Relaxed structures: Al2BPAs2

Biaxial strain was applied to Al2BPAs2 in the (0001) plane. Positive strain is tensile. Indices refer to the conventional cell of the ordered crystal (P3m1). The atoms and the rest of the lattice relaxed, so that the only stress is the imposed one.

Al2BPAs2 (P3m1), relaxed in LDA (VASP):
{"group": "P3m1", "cell": {"a": 3.719, "c": 9.356}, "sites": [["Al", "1a", 0, 0, 0.0196], ["Al", "1c", "2/3", "1/3", 0.6575], ["As", "1b", "1/3", "2/3", 0.5533], ["As", "1c", "2/3", "1/3", 0.9153], ["B", "1b", "1/3", "2/3", 0.3332], ["P", "1a", 0, 0, 0.2712]]}

Al2BPAs2 (P3m1), -1% biaxial strain in the (0001) plane, relaxed in r2SCAN (VASP):
{"group": "P3m1", "cell": {"a": 3.72, "c": 9.423}, "sites": [["Al", "1a", 0, 0, 0.019], ["Al", "1c", "2/3", "1/3", 0.6579], ["As", "1b", "1/3", "2/3", 0.5543], ["As", "1c", "2/3", "1/3", 0.915], ["B", "1b", "1/3", "2/3", 0.3339], ["P", "1a", 0, 0, 0.2699]]}

Al2BPAs2 (P3m1), -1% biaxial strain in the (0001) plane, relaxed in PBEsol (Quantum ESPRESSO):
{"group": "P3m1", "cell": {"a": 3.703, "c": 9.45}, "sites": [["Al", "1a", 0, 0, 0.0209], ["Al", "1c", "2/3", "1/3", 0.6582], ["As", "1b", "1/3", "2/3", 0.5524], ["As", "1c", "2/3", "1/3", 0.9147], ["B", "1b", "1/3", "2/3", 0.3328], ["P", "1a", 0, 0, 0.2711]]}

Al2BPAs2 (P3m1), -1% biaxial strain in the (0001) plane, relaxed in LDA (VASP):
{"group": "P3m1", "cell": {"a": 3.682, "c": 9.398}, "sites": [["Al", "1a", 0, 0, 0.0208], ["Al", "1c", "2/3", "1/3", 0.6582], ["As", "1b", "1/3", "2/3", 0.5522], ["As", "1c", "2/3", "1/3", 0.9145], ["B", "1b", "1/3", "2/3", 0.333], ["P", "1a", 0, 0, 0.2713]]}

Al2BPAs2 (P3m1), -0.5% biaxial strain in the (0001) plane, relaxed in r2SCAN (VASP):
{"group": "P3m1", "cell": {"a": 3.739, "c": 9.403}, "sites": [["Al", "1a", 0, 0, 0.0185], ["Al", "1c", "2/3", "1/3", 0.6575], ["As", "1b", "1/3", "2/3", 0.5549], ["As", "1c", "2/3", "1/3", 0.9154], ["B", "1b", "1/3", "2/3", 0.334], ["P", "1a", 0, 0, 0.2698]]}

Al2BPAs2 (P3m1), -0.5% biaxial strain in the (0001) plane, relaxed in PBEsol (Quantum ESPRESSO):
{"group": "P3m1", "cell": {"a": 3.721, "c": 9.429}, "sites": [["Al", "1a", 0, 0, 0.0203], ["Al", "1c", "2/3", "1/3", 0.6578], ["As", "1b", "1/3", "2/3", 0.5529], ["As", "1c", "2/3", "1/3", 0.9151], ["B", "1b", "1/3", "2/3", 0.3328], ["P", "1a", 0, 0, 0.2711]]}

Al2BPAs2 (P3m1), -0.5% biaxial strain in the (0001) plane, relaxed in LDA (VASP):
{"group": "P3m1", "cell": {"a": 3.7, "c": 9.377}, "sites": [["Al", "1a", 0, 0, 0.0202], ["Al", "1c", "2/3", "1/3", 0.6578], ["As", "1b", "1/3", "2/3", 0.5528], ["As", "1c", "2/3", "1/3", 0.9149], ["B", "1b", "1/3", "2/3", 0.3331], ["P", "1a", 0, 0, 0.2713]]}

Al2BPAs2 (P3m1), +0.5% biaxial strain in the (0001) plane, relaxed in r2SCAN (VASP):
{"group": "P3m1", "cell": {"a": 3.777, "c": 9.363}, "sites": [["Al", "1a", 0, 0, 0.0173], ["Al", "1c", "2/3", "1/3", 0.6568], ["As", "1b", "1/3", "2/3", 0.5559], ["As", "1c", "2/3", "1/3", 0.9162], ["B", "1b", "1/3", "2/3", 0.3342], ["P", "1a", 0, 0, 0.2696]]}

Al2BPAs2 (P3m1), +0.5% biaxial strain in the (0001) plane, relaxed in PBEsol (Quantum ESPRESSO):
{"group": "P3m1", "cell": {"a": 3.759, "c": 9.386}, "sites": [["Al", "1a", 0, 0, 0.0191], ["Al", "1c", "2/3", "1/3", 0.6571], ["As", "1b", "1/3", "2/3", 0.554], ["As", "1c", "2/3", "1/3", 0.9159], ["B", "1b", "1/3", "2/3", 0.333], ["P", "1a", 0, 0, 0.271]]}

Al2BPAs2 (P3m1), +0.5% biaxial strain in the (0001) plane, relaxed in LDA (VASP):
{"group": "P3m1", "cell": {"a": 3.737, "c": 9.334}, "sites": [["Al", "1a", 0, 0, 0.019], ["Al", "1c", "2/3", "1/3", 0.6571], ["As", "1b", "1/3", "2/3", 0.5539], ["As", "1c", "2/3", "1/3", 0.9157], ["B", "1b", "1/3", "2/3", 0.3332], ["P", "1a", 0, 0, 0.2711]]}

Al2BPAs2 (P3m1), +1% biaxial strain in the (0001) plane, relaxed in r2SCAN (VASP):
{"group": "P3m1", "cell": {"a": 3.796, "c": 9.344}, "sites": [["Al", "1a", 0, 0, 0.0168], ["Al", "1c", "2/3", "1/3", 0.6564], ["As", "1b", "1/3", "2/3", 0.5564], ["As", "1c", "2/3", "1/3", 0.9165], ["B", "1b", "1/3", "2/3", 0.3343], ["P", "1a", 0, 0, 0.2696]]}

Al2BPAs2 (P3m1), +1% biaxial strain in the (0001) plane, relaxed in PBEsol (Quantum ESPRESSO):
{"group": "P3m1", "cell": {"a": 3.778, "c": 9.365}, "sites": [["Al", "1a", 0, 0, 0.0185], ["Al", "1c", "2/3", "1/3", 0.6567], ["As", "1b", "1/3", "2/3", 0.5545], ["As", "1c", "2/3", "1/3", 0.9162], ["B", "1b", "1/3", "2/3", 0.3331], ["P", "1a", 0, 0, 0.2709]]}

Al2BPAs2 (P3m1), +1% biaxial strain in the (0001) plane, relaxed in LDA (VASP):
{"group": "P3m1", "cell": {"a": 3.756, "c": 9.313}, "sites": [["Al", "1a", 0, 0, 0.0184], ["Al", "1c", "2/3", "1/3", 0.6567], ["As", "1b", "1/3", "2/3", 0.5544], ["As", "1c", "2/3", "1/3", 0.9161], ["B", "1b", "1/3", "2/3", 0.3333], ["P", "1a", 0, 0, 0.2711]]}

Al2BPAs2 (P3m1), +1% biaxial strain in the (0001) plane, other dimensions held, relaxed in r2SCAN (VASP):
{"group": "P3m1", "cell": {"a": 3.796, "c": 9.384}, "sites": [["Al", "1a", 0, 0, 0.0169], ["Al", "1c", "2/3", "1/3", 0.6565], ["As", "1b", "1/3", "2/3", 0.5562], ["As", "1c", "2/3", "1/3", 0.9163], ["B", "1b", "1/3", "2/3", 0.3345], ["P", "1a", 0, 0, 0.2695]]}

Al2BPAs2 (P3m1), +1% biaxial strain in the (0001) plane, other dimensions held, relaxed in PBEsol (Quantum ESPRESSO):
{"group": "P3m1", "cell": {"a": 3.778, "c": 9.407}, "sites": [["Al", "1a", 0, 0, 0.0187], ["Al", "1c", "2/3", "1/3", 0.6568], ["As", "1b", "1/3", "2/3", 0.5543], ["As", "1c", "2/3", "1/3", 0.916], ["B", "1b", "1/3", "2/3", 0.3333], ["P", "1a", 0, 0, 0.2708]]}

Al2BPAs2 (P3m1), +1% biaxial strain in the (0001) plane, other dimensions held, relaxed in LDA (VASP):
{"group": "P3m1", "cell": {"a": 3.756, "c": 9.356}, "sites": [["Al", "1a", 0, 0, 0.0186], ["Al", "1c", "2/3", "1/3", 0.6568], ["As", "1b", "1/3", "2/3", 0.5542], ["As", "1c", "2/3", "1/3", 0.9159], ["B", "1b", "1/3", "2/3", 0.3336], ["P", "1a", 0, 0, 0.271]]}
